Relaxed structures: Sc2VN3

Films of Sc2VN3 with (10-10) faces were cut to different thicknesses. Each has the bulk's composition, and bare surfaces. Indices refer to the conventional cell of the ordered crystal (P-3m1). On the cubic axes of the simpler crystal in which Sc and V aren't told apart, (10-10) is of the type {211}. The in-plane lattice was held at the bulk's, and all atoms relaxed.

The (10-10) surface of Sc2VN3 (P-3m1), 5.2 Å film, relaxed in LDA (Quantum ESPRESSO):
12
Lattice="3.0245 0 0 0 7.4196 0 0 0 17.3726" pbc="T T F"
N 0 3.053 6.654
Sc 0 6.002 6.673
N 1.512 7.22 7.328
V 1.512 3.644 7.486
Sc 0 1.254 8.009
N 0 4.944 8.398
N 1.512 2.475 8.974
Sc 1.512 6.165 9.364
V 0 3.775 9.887
N 0 0.199 10.044
Sc 1.512 1.418 10.699
N 1.512 4.367 10.719

The (10-10) surface of Sc2VN3 (P-3m1), 7.9 Å film, relaxed in LDA (Quantum ESPRESSO):
18
Lattice="3.0245 0 0 0 7.4196 0 0 0 19.9961" pbc="T T F"
Sc 0 5.988 6.619
N 0 3.014 6.714
N 1.512 7.236 7.256
V 1.512 3.615 7.551
Sc 0 1.221 8.063
N 0 4.898 8.349
N 1.512 2.528 9.081
Sc 1.512 6.136 9.202
N 0 0 9.998
V 0 3.71 9.998
Sc 1.512 1.283 10.794
N 1.512 4.891 10.915
N 0 2.521 11.647
Sc 0 6.198 11.933
V 1.512 3.805 12.445
N 1.512 0.184 12.74
N 0 4.406 13.282
Sc 0 1.432 13.378

The (10-10) surface of Sc2VN3 (P-3m1), 10.5 Å film, relaxed in LDA (Quantum ESPRESSO):
24
Lattice="3.0245 0 0 0 7.4196 0 0 0 22.6197" pbc="T T F"
Sc 0 5.97 6.617
N 0 3.032 6.704
N 1.512 7.227 7.242
V 1.512 3.611 7.556
Sc 0 1.224 8.061
N 0 4.886 8.365
N 1.512 2.521 9.092
Sc 1.512 6.143 9.181
N 0 0.033 9.96
V 0 3.721 9.999
Sc 1.512 1.295 10.824
N 1.512 4.825 10.89
N 0 2.594 11.73
Sc 0 6.124 11.796
V 1.512 3.699 12.621
N 1.512 7.387 12.66
Sc 0 1.277 13.438
N 0 4.899 13.528
N 1.512 2.533 14.255
Sc 1.512 6.196 14.559
V 0 3.809 15.063
N 0 0.193 15.377
N 1.512 4.387 15.916
Sc 1.512 1.449 16.003
